Relaxed structures: CoAg

A uniaxial stress strained CoAg along [1-100]. Positive strain is tensile. The atoms and the rest of the lattice relaxed, so that the only stress is the imposed one.

CoAg (P-6m2), -1.2% uniaxial strain along [1-100], spin-polarized, relaxed in PBEsol (VASP):
{"group": "Amm2", "cell": {"a": 4.479, "b": 2.686, "c": 4.567}, "sites": [["Ag", "2a", 0, 0, 0.3305], ["Co", "2b", 0.5, 0, 0.6695]]}

CoAg (P-6m2), -2.4% uniaxial strain along [1-100], spin-polarized, relaxed in PBEsol (VASP):
{"group": "Amm2", "cell": {"a": 4.485, "b": 2.707, "c": 4.511}, "sites": [["Ag", "2a", 0, 0, 0.3274], ["Co", "2b", 0.5, 0, 0.6726]]}

CoAg (P-6m2), -3.6% uniaxial strain along [1-100], spin-polarized, relaxed in PBEsol (VASP):
{"group": "Amm2", "cell": {"a": 4.487, "b": 2.732, "c": 4.456}, "sites": [["Ag", "2a", 0, 0, 0.3238], ["Co", "2b", 0.5, 0, 0.6762]]}

CoAg (P-6m2), -3.6% uniaxial strain along [1-100], other dimensions held, spin-polarized, relaxed in PBEsol (VASP):
{"group": "Amm2", "cell": {"a": 4.47, "b": 2.669, "c": 4.456}, "sites": [["Ag", "2a", 0, 0, 0.3279], ["Co", "2b", 0.5, 0, 0.6721]]}
